Relaxed structures: ScZrRuAg

One point defect at a time was put into ScZrRuAg: Zr vacancy; Sc-on-Zr antisite; Ru vacancy. The perfect cell has 32 atoms. Its lattice was held, and the atoms relaxed.

A neutral Zr vacancy in ScZrRuAg (P4mm), 32-atom cell, relaxed in r2SCAN:
{"group": "I4mm", "cell": {"a": 9.082, "c": 14.406}, "sites": [["Ag", "8d", 0, 0.247, 0.8579], ["Ag", "8d", 0, 0.2483, 0.3683], ["Ru", "8d", 0, 0.2505, 0.6164], ["Ru", "8d", 0, 0.2567, 0.1067], ["Sc", "2a", 0, 0, 0.0065], ["Sc", "2a", 0, 0, 0.5055], ["Sc", "4b", 0, 0.5, 0.4958], ["Sc", "8c", 0.2497, 0.2497, 0.9977], ["Zr", "2a", 0, 0, 0.7223], ["Zr", "4b", 0, 0.5, 0.2208], ["Zr", "8c", 0.2296, 0.2296, 0.2191]]}

A neutral Zr vacancy in ScZrRuAg (P4mm), 32-atom cell, relaxed in PBEsol:
{"group": "I4mm", "cell": {"a": 8.985, "c": 14.286}, "sites": [["Ag", "8d", 0, 0.247, 0.8578], ["Ag", "8d", 0, 0.2476, 0.3679], ["Ru", "8d", 0, 0.2505, 0.6157], ["Ru", "8d", 0, 0.2551, 0.1069], ["Sc", "2a", 0, 0, 0.0045], ["Sc", "2a", 0, 0, 0.5049], ["Sc", "4b", 0, 0.5, 0.4957], ["Sc", "8c", 0.2494, 0.2494, 0.9979], ["Zr", "2a", 0, 0, 0.7225], ["Zr", "4b", 0, 0.5, 0.2216], ["Zr", "8c", 0.2304, 0.2304, 0.22]]}

A neutral Sc-on-Zr antisite in ScZrRuAg (P4mm), 32-atom cell, relaxed in r2SCAN:
{"group": "I4mm", "cell": {"a": 9.082, "c": 14.406}, "sites": [["Ag", "8d", 0, 0.2488, 0.8639], ["Ag", "8d", 0, 0.2503, 0.3628], ["Ru", "8d", 0, 0.2495, 0.6122], ["Ru", "8d", 0, 0.2515, 0.1116], ["Sc", "2a", 0, 0, 0.0004], ["Sc", "2a", 0, 0, 0.2235], ["Sc", "2a", 0, 0, 0.4977], ["Sc", "4b", 0, 0.5, 0.497], ["Sc", "8c", 0.2499, 0.2499, 0.9975], ["Zr", "2a", 0, 0, 0.7218], ["Zr", "4b", 0, 0.5, 0.2207], ["Zr", "8c", 0.2486, 0.2486, 0.2205]]}

A neutral Sc-on-Zr antisite in ScZrRuAg (P4mm), 32-atom cell, relaxed in PBEsol:
{"group": "I4mm", "cell": {"a": 8.985, "c": 14.286}, "sites": [["Ag", "8d", 0, 0.2489, 0.8642], ["Ag", "8d", 0, 0.2501, 0.3627], ["Ru", "8d", 0, 0.2495, 0.6112], ["Ru", "8d", 0, 0.2512, 0.111], ["Sc", "2a", 0, 0, 0.0003], ["Sc", "2a", 0, 0, 0.2234], ["Sc", "2a", 0, 0, 0.4978], ["Sc", "4b", 0, 0.5, 0.4972], ["Sc", "8c", 0.2499, 0.2499, 0.4977], ["Zr", "2a", 0, 0, 0.7225], ["Zr", "4b", 0, 0.5, 0.2215], ["Zr", "8c", 0.2491, 0.2491, 0.221]]}

A neutral Ru vacancy in ScZrRuAg (P4mm), 32-atom cell, relaxed in r2SCAN:
{"group": "I4mm", "cell": {"a": 9.082, "c": 14.406}, "sites": [["Ag", "2a", 0, 0, 0.3584], ["Ag", "2a", 0, 0, 0.8626], ["Ag", "4b", 0, 0.5, 0.3658], ["Ag", "8c", 0.25, 0.25, 0.8642], ["Ru", "2a", 0, 0, 0.616], ["Ru", "4b", 0, 0.5, 0.1107], ["Ru", "8c", 0.2492, 0.2492, 0.6116], ["Sc", "8d", 0, 0.2486, 0.9993], ["Sc", "8d", 0, 0.2488, 0.4983], ["Zr", "8d", 0, 0.2479, 0.2178], ["Zr", "8d", 0, 0.2528, 0.722]]}

A neutral Ru vacancy in ScZrRuAg (P4mm), 32-atom cell, relaxed in PBEsol:
{"group": "I4mm", "cell": {"a": 8.985, "c": 14.286}, "sites": [["Ag", "2a", 0, 0, 0.361], ["Ag", "2a", 0, 0, 0.8609], ["Ag", "4b", 0, 0.5, 0.3654], ["Ag", "8c", 0.2499, 0.2499, 0.8643], ["Ru", "2a", 0, 0, 0.6156], ["Ru", "4b", 0, 0.5, 0.1094], ["Ru", "8c", 0.2489, 0.2489, 0.6107], ["Sc", "8d", 0, 0.248, 0.9998], ["Sc", "8d", 0, 0.2492, 0.4982], ["Zr", "8d", 0, 0.2457, 0.2189], ["Zr", "8d", 0, 0.254, 0.722]]}
